Hf4Ru3Zn (P4/mmm)

This crystal was modelled from Hf4Fe3Zn (P4/mmm) by replacing Fe by Ru.

How was it computed?
The geometry is from r2SCAN (our DFT code, 500 eV cutoff) under symmetry constraints. Values from the hybrid HSE06 (our DFT code), PBEsol (our DFT code) and the machine-learned potential SevenNet-l3i5 follow a separate relaxation.

Computing times, on virtual CPUs of a shared Intel Xeon server
Method | k-points | One run
r2SCAN (our DFT code) | 11×11×3 | 1.8 min on 1 CPU
PBEsol (our DFT code) | 11×11×3 | 73 s on 1 CPU
mBEEF (VASP) | 11×11×3 | not given
r2SCAN+rVV10 (our DFT code) | 11×11×3 | 73 s on 1 CPU
HSE06 (our DFT code) | 9×9×3 | 71 s on 8 CPUs
HSE03+SOC (our DFT code) | 9×9×3 | 4.4 min on 16 CPUs
SevenNet-l3i5 | n/a | under 1 s on 1 CPU
One run is the wall time to compute the 8-atom cell from scratch, at fixed geometry with those k-points, plus any analysis of its bands, orbitals and charges, which differs between methods.

HSE06 tends to make a metal's bands too wide and its moments too large, so a GGA is often nearer to measurement. The density of states is a broadened average over interpolated bands, and can be 20% or more from the value at the Fermi level itself.

Where are the atoms?
The crystal is tetragonal (P4/mmm). Its primitive cell in fractional coordinates:
a, b, c = 3.235, 3.235, 13.043 Å; α, β, γ = 90°, 90°, 90°
Ru 0.5 0.5 0
Ru 0.5 0.5 0.2488
Ru 0.5 0.5 0.7512
Zn 0.5 0.5 0.5
Hf 0 0 0.1236
Hf 0 0 0.8764
Hf 0 0 0.371
Hf 0 0 0.629

What is known of its stability?
At 0 K, PBEsol finds no imaginary vibration at the zone centre.

What does the calculation predict?
Property | Method and value
Formation energy (eV/atom) | r2SCAN gives −0.698, HSE06 gives −0.797, PBEsol gives −0.619, SevenNet-l3i5 gives −0.646
Volume per atom (Å³) | r2SCAN gives 17.06, HSE06 gives 17.15, PBEsol gives 16.72, SevenNet-l3i5 gives 17.44
Bulk modulus (GPa) | r2SCAN gives 181, PBEsol gives 184, SevenNet-l3i5 gives 165
Density of states at E_F (states/eV per atom) | r2SCAN gives 0.22, HSE06 gives 0.15, PBEsol gives 0.27
Shear modulus (GPa) | r2SCAN gives 95, PBEsol gives 90, SevenNet-l3i5 gives 34
Debye temperature from elasticity (K) | r2SCAN gives 346, PBEsol gives 335, SevenNet-l3i5 gives 211

It has no band gap in r2SCAN, and the states at the Fermi level are mainly Hf d and Ru d. It has none in HSE06 or HSE03+SOC either.